Relaxed structures: Co3B

Films of Co3B were cut with (010) or (100) faces. Each has the bulk's composition, and bare surfaces. The in-plane lattice was held at the bulk's, and all atoms relaxed.

The (010) surface of Co3B (Pnma), 9.8 Å film, spin-polarized, relaxed in PBEsol:
24
Lattice="4.3421 0 0 0 5.0854 0 0 0 22.0307" pbc="T T F"
Co 3.65 1.598 6.599
Co 2.863 4.14 6.599
Co 1.574 2.424 7.701
Co 0.597 4.967 7.701
B 2.446 0.602 7.775
B 4.067 3.145 7.775
Co 3.699 1.599 9.017
Co 2.814 4.142 9.017
Co 1.518 0.944 9.759
Co 0.653 3.487 9.759
Co 3.767 0.121 11.015
B 0.278 1.945 11.015
Co 2.746 2.664 11.015
B 1.893 4.488 11.015
Co 1.518 0.944 12.271
Co 0.653 3.487 12.271
Co 3.699 1.599 13.014
Co 2.814 4.142 13.014
B 2.446 0.602 14.256
Co 1.574 2.424 14.33
B 4.067 3.145 14.256
Co 0.597 4.967 14.33
Co 3.65 1.598 15.431
Co 2.863 4.14 15.431

The (100) surface of Co3B (Pnma), 7.6 Å film, spin-polarized, relaxed in PBEsol:
24
Lattice="6.5332 0 0 0 4.3421 0 0 0 20.3804" pbc="T T F"
Co 4.9 0.768 6.725
B 1.633 2.017 7.113
Co 3.602 2.771 7.323
Co 6.198 2.771 7.323
Co 0.411 0.627 7.928
Co 2.855 0.627 7.928
B 4.9 3.983 8.298
Co 1.633 2.731 8.859
Co 4.9 1.57 9.005
B 1.633 0.283 9.522
Co 3.64 3.669 9.825
Co 6.16 3.669 9.825
Co 0.373 1.498 10.555
Co 2.894 1.498 10.555
B 4.9 2.454 10.859
Co 1.633 3.741 11.375
Co 4.9 0.56 11.521
B 1.633 1.812 12.082
Co 3.678 2.798 12.452
Co 6.122 2.798 12.452
Co 0.335 0.6 13.057
Co 2.931 0.6 13.057
B 4.9 4.188 13.267
Co 1.633 2.939 13.656
